Relaxed structures: Ru3RhCo3

Films of Ru3RhCo3 with (11-20) faces were cut to different thicknesses. Each has the bulk's composition, and bare surfaces. The in-plane lattice was held at the bulk's, and all atoms relaxed.

The (11-20) surface of Ru3RhCo3 (R3m), 3.9 Å film, spin-polarized, relaxed in PBEsol:
21
Lattice="14.667 0 0 -0.4619 4.4846 0 0 0 15.6029" pbc="T T F"
Rh 5.998 2.879 6.54
Ru 8.335 1.585 6.598
Ru 14.402 2.214 6.611
Ru 3.66 4.204 6.594
Co 10.52 0.313 6.694
Co 1.954 0.97 6.675
Co 12.182 3.526 6.696
Rh 6.235 0.632 7.801
Co 12.39 1.323 7.801
Ru 3.895 1.969 7.801
Co 10.291 2.532 7.801
Co 1.735 3.23 7.801
Ru 8.073 3.818 7.801
Ru 14.205 4.447 7.801
Co 10.52 0.313 8.909
Co 1.954 0.97 8.928
Co 12.182 3.526 8.907
Ru 8.335 1.585 9.005
Ru 14.402 2.214 8.992
Ru 3.66 4.204 9.009
Rh 5.998 2.879 9.063

The (11-20) surface of Ru3RhCo3 (R3m), 3.9 Å film, spin-polarized, relaxed in r2SCAN (doubtful):
21
Lattice="14.9045 0.0071 0 -0.4672 4.5363 0 0 0 15.6029" pbc="T T F"
Rh 6.106 2.92 6.525
Ru 8.457 1.606 6.609
Ru 14.633 2.268 6.616
Ru 3.753 4.231 6.614
Co 10.671 0.325 6.694
Co 2.021 0.985 6.679
Co 12.354 3.563 6.698
Ru 14.868 0.01 7.801
Rh 6.338 0.649 7.801
Co 12.573 1.303 7.801
Ru 4.021 1.976 7.801
Co 10.449 2.593 7.801
Co 1.754 3.257 7.801
Ru 8.186 3.863 7.801
Co 10.671 0.325 8.909
Co 2.021 0.985 8.924
Co 12.354 3.563 8.905
Ru 8.457 1.606 8.994
Ru 14.633 2.268 8.987
Ru 3.753 4.231 8.989
Rh 6.106 2.92 9.078

The (11-20) surface of Ru3RhCo3 (R3m), 5.2 Å film, spin-polarized, relaxed in PBEsol:
28
Lattice="14.667 0 0 -0.4619 4.4846 0 0 0 16.9044" pbc="T T F"
Rh 5.998 2.875 6.488
Ru 8.339 1.571 6.634
Ru 3.657 4.19 6.63
Co 1.949 0.979 6.726
Ru 14.412 2.259 6.655
Co 10.538 0.298 6.768
Co 12.162 3.519 6.772
Ru 14.629 0.021 7.724
Rh 6.232 0.633 7.702
Ru 3.914 1.968 7.723
Ru 8.084 3.783 7.71
Co 12.408 1.28 7.768
Co 10.29 2.535 7.782
Co 1.722 3.239 7.76
Co 10.521 0.293 9.123
Co 1.953 0.997 9.145
Co 12.177 3.523 9.137
Ru 8.315 1.541 9.194
Ru 14.398 2.263 9.181
Rh 6.001 2.875 9.203
Ru 3.683 4.21 9.182
Co 12.393 1.277 10.132
Co 10.307 2.54 10.136
Ru 14.643 0.017 10.25
Co 1.718 3.222 10.179
Ru 3.888 1.948 10.275
Ru 8.108 3.814 10.27
Rh 6.229 0.632 10.416

The (11-20) surface of Ru3RhCo3 (R3m), 5.2 Å film, spin-polarized, relaxed in r2SCAN (doubtful):
28
Lattice="14.9045 0.0071 0 -0.4672 4.5363 0 0 0 16.9044" pbc="T T F"
Rh 6.088 2.912 6.456
Ru 8.434 1.585 6.616
Ru 3.769 4.236 6.635
Co 2.019 0.998 6.734
Ru 14.641 2.289 6.651
Co 10.691 0.305 6.798
Co 12.341 3.578 6.794
Ru 14.878 0.029 7.675
Rh 6.341 0.647 7.668
Ru 4.017 2.008 7.706
Ru 8.184 3.809 7.694
Co 12.576 1.34 7.775
Co 10.454 2.559 7.786
Co 1.765 3.248 7.799
Co 10.687 0.291 9.118
Co 1.999 0.98 9.106
Co 12.342 3.609 9.129
Ru 8.418 1.541 9.21
Ru 14.645 2.297 9.229
Rh 6.107 2.915 9.236
Ru 3.783 4.276 9.198
Co 12.575 1.31 10.11
Co 10.458 2.573 10.107
Co 1.785 3.266 10.171
Ru 14.875 0.021 10.254
Ru 4.002 1.968 10.269
Ru 8.2 3.853 10.288
Rh 6.322 0.644 10.448

The (11-20) surface of Ru3RhCo3 (R3m), 6.5 Å film, spin-polarized, relaxed in PBEsol:
35
Lattice="14.667 0 0 -0.4619 4.4846 0 0 0 18.2058" pbc="T T F"
Rh 6.003 2.872 6.492
Ru 8.366 1.58 6.606
Ru 14.394 2.251 6.633
Ru 3.634 4.185 6.597
Co 1.932 0.975 6.725
Co 10.569 0.315 6.774
Co 12.152 3.508 6.77
Ru 14.613 0.007 7.738
Rh 6.233 0.63 7.687
Ru 3.899 1.953 7.738
Ru 8.106 3.81 7.72
Co 12.416 1.292 7.843
Co 10.294 2.532 7.841
Co 1.715 3.235 7.806
Co 10.52 0.3 9.103
Co 1.956 1 9.103
Ru 8.313 1.543 9.103
Ru 14.422 2.28 9.103
Rh 6.013 2.876 9.103
Co 12.168 3.506 9.103
Ru 3.673 4.201 9.103
Co 12.416 1.292 10.363
Co 10.294 2.532 10.365
Co 1.715 3.235 10.4
Ru 14.613 0.007 10.468
Rh 6.233 0.63 10.518
Ru 3.899 1.953 10.467
Ru 8.106 3.81 10.485
Co 10.569 0.315 11.432
Co 12.152 3.508 11.436
Co 1.932 0.975 11.481
Ru 8.366 1.58 11.6
Ru 14.394 2.251 11.573
Ru 3.634 4.185 11.609
Rh 6.003 2.872 11.714
